Tetragonal Ga5N2AsSb2 from first principles

This crystal was built from In5P2AsSb2 (I-4m2; itself made from InP by substitution) by replacing In by Ga, then replacing P by N.

We optimised the atoms and lattice with plane-wave r2SCAN in VASP, keeping the symmetry. We then ran the hybrid HSE06 (VASP) on the result. For comparison we relaxed it with PBEsol (VASP).

Computing times, on virtual CPUs of a shared Intel Xeon server
Method | k-points | One run
r2SCAN (VASP) | 8×8×8 | 4.5 min on 4 CPUs
PBEsol (VASP) | 8×8×8 | 3.4 min on 2 CPUs
HSE06 (VASP) | 8×8×8 | 1.9 h on 16 CPUs
One run is the wall time to compute the 10-atom cell from scratch, at fixed geometry with those k-points, plus any analysis of its bands, orbitals and charges, which differs between methods. HSE06 (VASP) takes its exact exchange from every second k-point along each axis.

Optical values are for the mean permittivity over polarisations, from direct transitions, broadened by 0.1 eV or more, and lack excitons, local fields and phonons. They have a k-mesh of their own (12×12×12), which can leave them a few per cent off. Free electrons have Gaussian fillings of 0.2 eV here, and an assumed damping of 0.1 eV. In tests on known metals, the reflectance of orange or red light was typically 5 points off, but up to 30 in coloured ones such as copper and gold. In tests on known crystals, the index and extinction at 193 nm were typically 0.1 off, and at times 0.6. HSE06 tends to make a metal's bands too wide and its moments too large, so a GGA is often nearer to measurement. The density of states is a broadened average over interpolated bands, and can be 20% or more from the value at the Fermi level itself.

{"space_group": "I-4m2 (No. 119)", "abc_angstrom": [3.78, 3.78, 27.517], "angles": [90, 90, 90], "sites": [["N", "4f", 0.5, 0, 0.1614], ["As", "2c", 0, 0.5, 0.25], ["Ga", "4e", 0, 0, 0.1289], ["Ga", "4e", 0, 0, 0.3037], ["Ga", "2b", 0, 0, 0.5], ["Sb", "4f", 0, 0.5, 0.0621]]}

Property | r2SCAN | HSE06 | PBEsol
Formation energy (eV/atom) | −0.015 | n/a | 0.031
Volume per atom (Å³) | 19.66 | n/a | 19.48
Reflectance at 589 nm (%) | 26.1 | n/a | 30.0
Refractive index at 589 nm | 2.76 | n/a | 3.12
Extinction coefficient at 193 nm | 2.18 | n/a | 2.35
Density of states at E_F (states/eV per atom) | 0.15 | 0.08 | 0.16

It has no band gap in r2SCAN, and the states at the Fermi level are mainly Sb p, Ga s and Ga p. It has none in HSE06 either.